Relaxed structures: Li

The outermost plane of Li on both faces of a (110) film of Li was replaced by Na, Ag or Pb. The film has 4 atoms in its cell. They relaxed, at the in-plane lattice that an earlier step gave it.

A (110) film of Li, about 10 Å thick, relaxed in PBEsol (our DFT code):
4
Lattice="2.9751 0 0 -0.9917 2.805 0 0 0 20.2875" pbc="T T F"
Li 0.992 1.402 6.59
Li 0 0 8.926
Li 0.992 1.402 11.361
Li 0 0 13.698

A (110) film of Li, about 10 Å thick, relaxed in r2SCAN (VASP):
4
Lattice="2.9751 0 0 -0.9917 2.805 0 0 0 20.2875" pbc="T T F"
Li 0.992 1.402 6.533
Li 0 0 8.904
Li 0.992 1.402 11.383
Li 0 0 13.755

A (110) film of Li, about 10 Å thick, with Na for the outermost Li, relaxed in PBEsol (our DFT code):
4
Lattice="2.9751 0 0 -0.9917 2.805 0 0 0 20.109" pbc="T T F"
Na 0.992 1.402 6.11
Li 0 0 8.875
Li 0.992 1.402 11.234
Na 0 0 13.999

A (110) film of Li, about 10 Å thick, with Na for the outermost Li, relaxed in r2SCAN (VASP):
4
Lattice="2.9751 0 0 -0.9917 2.805 0 0 0 20.109" pbc="T T F"
Na 0.992 1.402 6.056
Li 0 0 8.852
Li 0.992 1.402 11.257
Na 0 0 14.053

A (110) film of Li, about 10 Å thick, with Ag for the outermost Li, relaxed in PBEsol (our DFT code):
4
Lattice="2.9751 0 0 -0.9917 2.805 0 0 0 20.109" pbc="T T F"
Ag 0.992 1.402 6.878
Li 0 0 8.795
Li 0.992 1.402 11.314
Ag 0 0 13.231

A (110) film of Li, about 10 Å thick, with Ag for the outermost Li, relaxed in r2SCAN (VASP):
4
Lattice="2.9751 0 0 -0.9917 2.805 0 0 0 20.109" pbc="T T F"
Ag 0.992 1.402 6.826
Li 0 0 8.776
Li 0.992 1.402 11.333
Ag 0 0 13.283

A (110) film of Li, about 10 Å thick, with Pb for the outermost Li, relaxed in PBEsol (our DFT code):
4
Lattice="2.9751 0 0 -0.9917 2.805 0 0 0 20.109" pbc="T T F"
Pb 0.992 1.402 6.339
Li 0 0 8.816
Li 0.992 1.402 11.293
Pb 0 0 13.769

A (110) film of Li, about 10 Å thick, with Pb for the outermost Li, relaxed in r2SCAN (VASP):
4
Lattice="2.9751 0 0 -0.9917 2.805 0 0 0 20.109" pbc="T T F"
Pb 0.992 1.402 6.283
Li 0 0 8.795
Li 0.992 1.402 11.314
Pb 0 0 13.826
